Relaxed structures: Sr4SSe3

In Sr4SSe3, every S atom was replaced by O or Te. Each began in the structure of Sr4SSe3, and the atoms and the lattice relaxed within its symmetry.

Sr4SSe3 (P4/mmm), relaxed in MS-PBEl (VASP):
{"group": "P4/mmm", "cell": {"a": 4.444, "c": 12.56}, "sites": [["S", "1d", 0.5, 0.5, 0.5], ["Se", "1c", 0.5, 0.5, 0], ["Se", "2g", 0, 0, 0.2518], ["Sr", "1a", 0, 0, 0], ["Sr", "1b", 0, 0, 0.5], ["Sr", "2h", 0.5, 0.5, 0.2552]]}

Sr4SSe3 (P4/mmm), relaxed in r2SCAN+D3(BJ) (our DFT code):
{"group": "P4/mmm", "cell": {"a": 4.373, "c": 12.359}, "sites": [["S", "1d", 0.5, 0.5, 0.5], ["Se", "1c", 0.5, 0.5, 0], ["Se", "2g", 0, 0, 0.2516], ["Sr", "1a", 0, 0, 0], ["Sr", "1b", 0, 0, 0.5], ["Sr", "2h", 0.5, 0.5, 0.2549]]}

Sr4OSe3 (P4/mmm), unstable to distortion according to a learned potential, relaxed in r2SCAN+D3(BJ) (our DFT code):
{"group": "P4/mmm", "cell": {"a": 4.297, "c": 11.904}, "sites": [["O", "1d", 0.5, 0.5, 0.5], ["Se", "1c", 0.5, 0.5, 0], ["Se", "2g", 0, 0, 0.2568], ["Sr", "1a", 0, 0, 0], ["Sr", "1b", 0, 0, 0.5], ["Sr", "2h", 0.5, 0.5, 0.2809]]}

Sr4TeSe3 (P4/mmm), relaxed in LDA (Quantum ESPRESSO):
{"group": "P4/mmm", "cell": {"a": 4.412, "c": 12.447}, "sites": [["Se", "1c", 0.5, 0.5, 0], ["Se", "2g", 0, 0, 0.2472], ["Sr", "1a", 0, 0, 0], ["Sr", "1b", 0, 0, 0.5], ["Sr", "2h", 0.5, 0.5, 0.2421], ["Te", "1d", 0.5, 0.5, 0.5]]}

Sr4TeSe3 (P4/mmm), relaxed in MS-PBEl (VASP):
{"group": "P4/mmm", "cell": {"a": 4.572, "c": 12.896}, "sites": [["Se", "1c", 0.5, 0.5, 0], ["Se", "2g", 0, 0, 0.2462], ["Sr", "1a", 0, 0, 0], ["Sr", "1b", 0, 0, 0.5], ["Sr", "2h", 0.5, 0.5, 0.2415], ["Te", "1d", 0.5, 0.5, 0.5]]}

Sr4TeSe3 (P4/mmm), relaxed in r2SCAN+D3(BJ) (our DFT code):
{"group": "P4/mmm", "cell": {"a": 4.497, "c": 12.686}, "sites": [["Se", "1c", 0.5, 0.5, 0], ["Se", "2g", 0, 0, 0.2467], ["Sr", "1a", 0, 0, 0], ["Sr", "1b", 0, 0, 0.5], ["Sr", "2h", 0.5, 0.5, 0.2418], ["Te", "1d", 0.5, 0.5, 0.5]]}
